Computed properties of Sc2VPO8 (I-4m2)

Sc2VPO8 was derived from ScVO4 (I41/amd) by making a 1 + 1 superlattice of V and P (110) planes.

Method
HSE06: hybrid DFT (VASP), gave the structure
r2SCAN: meta-GGA DFT (VASP), relaxed for itself
CHGNet 0.3.0: machine-learned potential, relaxed for itself

Computing times, on virtual CPUs of a shared Intel Xeon server
Method | k-points | One run
HSE06 (VASP) | 3×3×3 | not given
r2SCAN (VASP) | 6×6×6 | not given
OFR2 (VASP) | 6×6×6 | not given
SCAN (GPAW) | 6×6×6 | 18 min on 2 CPUs
M11 (VASP) | 3×3×3 | not given
HSE06+BSE (VASP) | 5×5×5 | not given
CHGNet 0.3.0 | n/a | under 1 s on 1 CPU
One run is the wall time to compute the 12-atom cell from scratch, at fixed geometry with those k-points, plus any analysis of its bands, orbitals and charges, which differs between methods. Semilocal runs correct the energies, forces and stresses of HSE06 (VASP) for a coarse k-mesh, and a single run's time leaves them out. The time of a method with +BSE in its name includes its semilocal bands and screening, but not the run whose gap it borrows.

The formation energy's elemental references include orthorhombic P. The HSE06 k-mesh is coarse, which can put its gap about 0.05 eV off.

Properties
Property | Method and value
Band gap (eV) | HSE06 gives 4.53, r2SCAN gives 3.17
Formation energy (eV/atom) | HSE06 gives −3.083, r2SCAN gives −3.185
Volume per atom (Å³) | HSE06 gives 11.14, r2SCAN gives 11.18, CHGNet 0.3.0 gives 11.47
Bulk modulus (GPa) | CHGNet 0.3.0 gives 159
Harmonic-mean electron mass (m_e) | r2SCAN gives 1.629
Harmonic-mean hole mass (m_e) | r2SCAN gives 5.19

In HSE06 the gap is direct; the valence edge is mainly O p; the conduction edge is mainly V d. M11 typically makes a semiconductor's gap 4.2 eV too wide. The hybrid M11 in the program VASP disagrees on the band gap, giving 10.31 eV. Excitons were added by the Bethe-Salpeter equation (HSE06+BSE, in VASP), on PBEsol bands moved rigidly to the gap of HSE06. In tests, such excitons' binding energies lay up to 35% above those of published calculations. The ions are held still. In a polar crystal their screening weakens the real binding, at times severalfold if it is well under 1 eV. The equation's k-mesh and limited bands can put its refractive index 5% off, or 10% near the absorption edge. HSE06's gap is often 1 to 3 eV too narrow in a wide-gap crystal, and about 1 eV in a thin film, which puts the excitons too low by as much, and an index up to 15% too high. In HSE06+BSE, the lowest direct exciton's binding energy is 0.88 eV, the lowest bright exciton's energy is 3.95 eV and the mean refractive index at 589 nm is 2.13. The binding energy counts from the smallest direct gap, and that exciton is dark or weak.

Stability
At 0 K, CHGNet 0.3.0 finds no imaginary vibration at the zone centre.

Structure
{"space_group": "I-4m2 (No. 119)", "abc_angstrom": [6.71, 6.71, 5.939], "angles": [90, 90, 90], "sites": [["O", "8i", 0, 0.178, 0.3372], ["O", "8i", 0.3093, 0, 0.0645], ["Sc", "2c", 0, 0.5, 0.25], ["Sc", "2a", 0, 0, 0], ["P", "2b", 0, 0, 0.5], ["V", "2d", 0.5, 0, 0.25]]}

Sc has 8 O at 2.11 to 2.33 Å; V has 4 O at 1.69 Å; P has 4 O at 1.54 Å.